Relaxed structures: TlCdSbBr6

One point defect at a time was put into TlCdSbBr6: Br vacancy; Br interstitial; H interstitial. The perfect cell has 27 atoms. Its lattice was held, and the atoms relaxed.

TlCdSbBr6 (P312), relaxed in r2SCAN:
{"group": "P312", "cell": {"a": 7.219, "c": 7.226}, "sites": [["Br", "6l", 0.0036, 0.37, 0.2753], ["Cd", "1d", "1/3", "2/3", 0.5], ["Sb", "1f", "2/3", "1/3", 0.5], ["Tl", "1a", 0, 0, 0]]}

A neutral Br vacancy in TlCdSbBr6 (P312), 27-atom cell, spin-polarized, relaxed in r2SCAN:
26
Lattice="7.219 0 7.2262 -3.6095 6.2518 7.2262 -3.6095 -6.2518 7.2262" pbc="T T T"
Br -2.121 3.802 5.078
Br -2.42 -3.946 5.237
Br 1.245 -2.094 5.222
Br 4.668 0.117 5.225
Br 1.357 2.229 5.358
Tl -3.397 5.949 7.018
Tl -0.301 -0.085 7.277
Br 2.64 -0.079 8.972
Br 2.213 -3.924 9.147
Br 2.25 3.938 9.12
Br -1.719 -2.497 9.186
Br -1.328 2.286 9.347
Br -4.511 -0.043 9.409
Sb 3.723 1.987 10.406
Cd 3.523 -2.116 10.758
Sb -0.043 -4.216 10.859
Sb -3.634 2.184 10.941
Cd 0.087 4.109 10.937
Cd -3.363 -1.857 11.213
Br 4.587 -0.076 12.213
Br 1.226 -2.168 12.328
Br 1.287 2.599 12.721
Br -2.607 0.161 12.787
Tl 0.23 0.196 14.454
Br 2.268 3.867 16.424
Br -4.562 -0.133 16.538

A neutral Br vacancy in TlCdSbBr6 (P312), 27-atom cell, spin-polarized, relaxed in PBEsol:
26
Lattice="7.1428 0 7.0967 -3.5714 6.1858 7.0967 -3.5714 -6.1858 7.0967" pbc="T T T"
Br -2.112 3.754 5.008
Br 1.257 -2.082 5.142
Br -2.389 -3.895 5.164
Br 4.602 0.064 5.163
Br 1.324 2.228 5.287
Tl -3.384 5.896 6.882
Tl -0.243 -0.062 7.143
Br 2.614 -0.096 8.796
Br 2.186 -3.894 8.965
Br -1.649 -2.432 9.03
Br -1.317 2.282 9.123
Br -4.466 -0.067 9.219
Sb 3.653 1.974 10.27
Cd 3.49 -2.085 10.56
Sb -0.039 -4.169 10.663
Sb -3.596 2.161 10.73
Cd 0.089 4.064 10.722
Cd -3.327 -1.827 11.023
Br 4.561 -0.065 12.017
Br 1.243 -2.16 12.153
Br 1.283 2.511 12.473
Br -2.591 0.188 12.581
Tl 0.207 0.16 14.204
Br -1.359 -2.264 16.032
Br 2.218 3.829 16.083
Br -4.54 -0.114 16.213

A neutral Br interstitial in TlCdSbBr6 (P312), 27-atom cell, relaxed in r2SCAN:
28
Lattice="7.219 0 7.2262 -3.6095 6.2518 7.2262 -3.6095 -6.2518 7.2262" pbc="T T T"
Br -0.652 1.049 3.57
Br -2.315 -4.181 5.124
Br 4.788 0.084 5.234
Br 1.183 -2.376 5.338
Tl -0.324 0.065 6.868
Tl -3.691 -5.889 7.706
Br 3.081 -0.118 8.933
Br -1.677 -2.562 9.18
Br -4.481 0.068 9.273
Br 2.047 3.858 9.325
Br -0.958 5.932 9.386
Br -1.314 2.058 9.461
Sb 3.922 2.139 10.405
Sb 0.073 -4.273 10.825
Cd 3.716 -2.048 10.808
Sb -3.598 1.928 10.879
Cd -3.387 -2.478 11.216
Cd 0.023 4.048 11.183
Br 1.177 -2.07 11.95
Br -5.845 -2.079 12.116
Br -2.583 -0.017 12.51
Br 1.355 2.348 12.69
Br 4.079 -0.392 12.891
Br -1.798 -3.763 13.012
Tl 0.181 -0.074 14.423
Br 1.583 -3.244 15.494
Br -1.285 2.181 16.44
Br 2.445 3.823 16.517

A neutral Br interstitial in TlCdSbBr6 (P312), 27-atom cell, relaxed in PBEsol:
28
Lattice="7.1428 0 7.0967 -3.5714 6.1858 7.0967 -3.5714 -6.1858 7.0967" pbc="T T T"
Br -0.622 1.071 3.516
Br -2.255 4.059 4.948
Br -2.341 -4.097 5.079
Br 4.696 0.039 5.17
Br 1.254 -2.3 5.299
Tl -0.288 0.166 6.634
Br 2.999 -0.115 8.774
Br -1.583 -2.566 9.009
Br 2.028 3.85 9.128
Br -4.357 -0.075 9.171
Br -1.26 2.054 9.264
Sb 3.799 2.061 10.369
Cd 3.708 -2.087 10.536
Sb 0.05 -4.225 10.624
Sb -3.525 1.913 10.738
Cd -3.439 -2.348 10.924
Cd 0.02 3.996 10.943
Br 1.253 -2.087 11.782
Br 1.425 2.231 12.34
Br -2.543 -0.065 12.363
Br 4.005 -0.265 12.55
Br -1.78 -3.675 12.725
Tl 0.23 -0.187 14.244
Tl 3.33 -5.735 14.648
Br 1.565 -3.182 15.257
Br -1.295 2.093 16.096
Br 2.423 3.785 16.157
Br -4.568 -0.232 16.316

A neutral H interstitial in TlCdSbBr6 (P312), 27-atom cell, spin-polarized, relaxed in r2SCAN:
28
Lattice="7.219 0 7.2262 -3.6095 6.2518 7.2262 -3.6095 -6.2518 7.2262" pbc="T T T"
Br -2.399 -0.045 4.827
Br -2.215 -3.673 4.965
Br -2.388 3.721 5.298
Br 4.743 0.006 5.446
Br 1.279 2.241 5.571
Tl -0.11 -0.248 7.262
Br 2.564 -0.107 9.1
Br -1.035 2.376 9.215
Br 2.116 -3.955 9.354
Br -4.468 0.059 9.352
Br -1.18 -6.219 9.692
Br -1.336 -2.134 9.709
Sb 3.735 2.072 10.66
Sb -3.279 2.135 10.804
Cd 3.285 -2.041 10.87
Cd 0.154 4.216 11.012
Cd -3.643 -1.91 11.148
Sb -0.084 -4.184 11.229
Br 1.414 2.16 12.441
Br -1.971 3.832 12.717
Br 1.353 -2.232 12.782
Br -3.263 -0.275 13.241
Tl -6.609 0.264 14.182
H 1.79 3.352 14.315
Tl -0.331 0.141 14.411
Br 2.127 4.029 15.567
Br 2.445 -3.831 16.494
Br -1.263 -2.033 16.581

A neutral H interstitial in TlCdSbBr6 (P312), 27-atom cell, spin-polarized, relaxed in PBEsol:
28
Lattice="7.1428 0 7.0967 -3.5714 6.1858 7.0967 -3.5714 -6.1858 7.0967" pbc="T T T"
Br -2.215 -3.708 4.918
Br -2.493 -0.055 5.098
Br 4.651 -0.018 5.247
Br 1.247 2.12 5.286
Br -2.287 3.879 5.346
Tl -3.329 -5.847 6.947
Tl 0 -0.168 7.197
Br 2.167 -3.784 9.063
Br 2.622 0.009 9.088
Br -1.039 2.273 9.065
Br 2.311 3.978 9.15
Br -1.394 -2.269 9.241
Br -4.404 -0.022 9.169
Sb -3.338 2.114 10.604
Sb 3.678 2.09 10.713
Cd 0.077 4.166 10.727
Sb -0.063 -4.147 10.81
Cd 3.3 -1.996 10.754
Cd -3.525 -1.925 10.956
Br -2.091 3.958 12.347
Br 1.276 2.243 12.38
Br 1.264 -2.271 12.505
Br -2.791 -0.259 12.853
H 1.688 3.343 14.049
Tl -0.087 0.026 14.348
Br 2.069 4.039 15.341
Br 2.347 -3.844 16.315
Br -4.551 0.002 16.281
